Relaxed structures: InAl2N3

In InAl2N3, one In atom in 8 (site 1 of 2) was replaced by Cd or Hg. All runs used one cell of 48 atoms, in which the atoms and the lattice relaxed.

Cd substituting for In (site 1 of 2) in InAl2N3 (P3m1), 1 in 8, relaxed in r2SCAN (VASP):
{"group": "P3m1", "cell": {"a": 6.454, "c": 16.025}, "sites": [["Al", "1a", 0, 0, 0.9996], ["Al", "1b", "1/3", "2/3", 0.1527], ["Al", "1b", "1/3", "2/3", 0.4987], ["Al", "1b", "1/3", "2/3", 0.8464], ["Al", "3d", 0.0003, 0.5002, 0.9997], ["Al", "3d", 0.3318, 0.1659, 0.4977], ["Al", "3d", 0.3329, 0.1665, 0.1529], ["Al", "3d", 0.3335, 0.1667, 0.8468], ["Cd", "1a", 0, 0, 0.6645], ["In", "1a", 0, 0, 0.3258], ["In", "3d", 0.0006, 0.5003, 0.3242], ["In", "3d", 0.5, 0, 0.6703], ["N", "1a", 0, 0, 0.1883], ["N", "1a", 0, 0, 0.5271], ["N", "1a", 0, 0, 0.8822], ["N", "1b", "1/3", "2/3", 0.0354], ["N", "1b", "1/3", "2/3", 0.3823], ["N", "1b", "1/3", "2/3", 0.729], ["N", "3d", 0.0002, 0.5001, 0.1876], ["N", "3d", 0.0008, 0.5004, 0.8823], ["N", "3d", 0.3333, 0.1666, 0.0354], ["N", "3d", 0.3355, 0.1678, 0.3812], ["N", "3d", 0.3382, 0.1691, 0.7304], ["N", "3d", 0.5001, 0.0002, 0.534]]}

Cd substituting for In (site 1 of 2) in InAl2N3 (P3m1), 1 in 8, relaxed in PBEsol (VASP):
{"group": "P3m1", "cell": {"a": 6.458, "c": 16.01}, "sites": [["Al", "1a", 0, 0, 0.9998], ["Al", "1b", "1/3", "2/3", 0.1533], ["Al", "1b", "1/3", "2/3", 0.4989], ["Al", "1b", "1/3", "2/3", 0.8463], ["Al", "3d", 0.0003, 0.5001, 0.9999], ["Al", "3d", 0.3319, 0.1659, 0.498], ["Al", "3d", 0.3329, 0.1665, 0.1536], ["Al", "3d", 0.3335, 0.1667, 0.8465], ["Cd", "1a", 0, 0, 0.6642], ["In", "1a", 0, 0, 0.3259], ["In", "3d", 0.0006, 0.5003, 0.3243], ["In", "3d", 0.5, 0.0001, 0.67], ["N", "1a", 0, 0, 0.1888], ["N", "1a", 0, 0, 0.5275], ["N", "1a", 0, 0, 0.8819], ["N", "1b", "1/3", "2/3", 0.0355], ["N", "1b", "1/3", "2/3", 0.3819], ["N", "1b", "1/3", "2/3", 0.7283], ["N", "3d", 0.0002, 0.5001, 0.1881], ["N", "3d", 0.0007, 0.5004, 0.882], ["N", "3d", 0.3333, 0.1666, 0.0355], ["N", "3d", 0.3355, 0.1677, 0.3809], ["N", "3d", 0.3375, 0.1687, 0.7296], ["N", "3d", 0.5001, 0.0002, 0.5341]]}

Hg substituting for In (site 1 of 2) in InAl2N3 (P3m1), 1 in 8, relaxed in r2SCAN (VASP):
{"group": "P3m1", "cell": {"a": 6.453, "c": 16.06}, "sites": [["Al", "1a", 0, 0, 0], ["Al", "1b", "1/3", "2/3", 0.1528], ["Al", "1b", "1/3", "2/3", 0.4987], ["Al", "1b", "1/3", "2/3", 0.8464], ["Al", "3d", 0.0005, 0.5002, 0], ["Al", "3d", 0.3329, 0.1664, 0.1531], ["Al", "3d", 0.3332, 0.1666, 0.8476], ["Al", "3d", 0.3343, 0.1672, 0.4969], ["Hg", "1a", 0, 0, 0.66], ["In", "1a", 0, 0, 0.3259], ["In", "3d", 0.0005, 0.5003, 0.6706], ["In", "3d", 0.0011, 0.5006, 0.3239], ["N", "1a", 0, 0, 0.1886], ["N", "1a", 0, 0, 0.5231], ["N", "1a", 0, 0, 0.8828], ["N", "1b", "1/3", "2/3", 0.0359], ["N", "1b", "1/3", "2/3", 0.3824], ["N", "1b", "1/3", "2/3", 0.7292], ["N", "3d", 0.0003, 0.5002, 0.1877], ["N", "3d", 0.0009, 0.5005, 0.8829], ["N", "3d", 0.3333, 0.1666, 0.0358], ["N", "3d", 0.3362, 0.1681, 0.3807], ["N", "3d", 0.3401, 0.17, 0.7316], ["N", "3d", 0.5003, 0.0006, 0.5339]]}

Hg substituting for In (site 1 of 2) in InAl2N3 (P3m1), 1 in 8, relaxed in PBEsol (VASP):
{"group": "P3m1", "cell": {"a": 6.457, "c": 16.042}, "sites": [["Al", "1a", 0, 0, 0.0002], ["Al", "1b", "1/3", "2/3", 0.1534], ["Al", "1b", "1/3", "2/3", 0.4989], ["Al", "1b", "1/3", "2/3", 0.8462], ["Al", "3d", 0.0005, 0.5002, 0.0002], ["Al", "3d", 0.3328, 0.1664, 0.1537], ["Al", "3d", 0.3333, 0.1666, 0.8474], ["Al", "3d", 0.3343, 0.1672, 0.4973], ["Hg", "1a", 0, 0, 0.66], ["In", "1a", 0, 0, 0.326], ["In", "3d", 0.0004, 0.5002, 0.6702], ["In", "3d", 0.001, 0.5005, 0.3239], ["N", "1a", 0, 0, 0.1891], ["N", "1a", 0, 0, 0.5235], ["N", "1a", 0, 0, 0.8825], ["N", "1b", "1/3", "2/3", 0.0359], ["N", "1b", "1/3", "2/3", 0.382], ["N", "1b", "1/3", "2/3", 0.7285], ["N", "3d", 0.0003, 0.5001, 0.1881], ["N", "3d", 0.0009, 0.5005, 0.8826], ["N", "3d", 0.3333, 0.1666, 0.0359], ["N", "3d", 0.3362, 0.1681, 0.3805], ["N", "3d", 0.3393, 0.1696, 0.7307], ["N", "3d", 0.5003, 0.0005, 0.5341]]}
